Relaxed structures: BaCd4La

A uniaxial stress strained BaCd4La along [001]. Positive strain is tensile. The atoms and the rest of the lattice relaxed, so that the only stress is the imposed one.

BaCd4La (F-43m), relaxed in PBEsol (VASP):
{"group": "F-43m", "cell": {"a": 8.62}, "sites": [["Ba", "4a", 0, 0, 0], ["Cd", "16e", 0.1242, 0.1242, 0.6242], ["La", "4c", 0.25, 0.25, 0.25]]}

BaCd4La (F-43m), -1.5% uniaxial strain along [001], relaxed in PBEsol (VASP):
{"group": "I-4m2", "cell": {"a": 6.121, "c": 8.49}, "sites": [["Ba", "2a", 0, 0, 0], ["Cd", "8i", 0, 0.2488, 0.6237], ["La", "2c", 0, 0.5, 0.25]]}

BaCd4La (F-43m), -0.75% uniaxial strain along [001], relaxed in PBEsol (VASP):
{"group": "I-4m2", "cell": {"a": 6.108, "c": 8.555}, "sites": [["Ba", "2a", 0, 0, 0], ["Cd", "8i", 0, 0.2486, 0.624], ["La", "2c", 0, 0.5, 0.25]]}

BaCd4La (F-43m), +0.75% uniaxial strain along [001], relaxed in PBEsol (VASP):
{"group": "I-4m2", "cell": {"a": 6.082, "c": 8.684}, "sites": [["Ba", "2a", 0, 0, 0], ["Cd", "8i", 0, 0.2481, 0.3756], ["La", "2d", 0, 0.5, 0.75]]}

BaCd4La (F-43m), +1.5% uniaxial strain along [001], relaxed in PBEsol (VASP):
{"group": "I-4m2", "cell": {"a": 6.07, "c": 8.749}, "sites": [["Ba", "2a", 0, 0, 0], ["Cd", "8i", 0, 0.2479, 0.3754], ["La", "2d", 0, 0.5, 0.75]]}

BaCd4La (F-43m), +1.5% uniaxial strain along [001], other dimensions held, relaxed in PBEsol (VASP):
{"group": "I-4m2", "cell": {"a": 6.095, "c": 8.749}, "sites": [["Ba", "2a", 0, 0, 0], ["Cd", "8i", 0, 0.2479, 0.3755], ["La", "2d", 0, 0.5, 0.75]]}
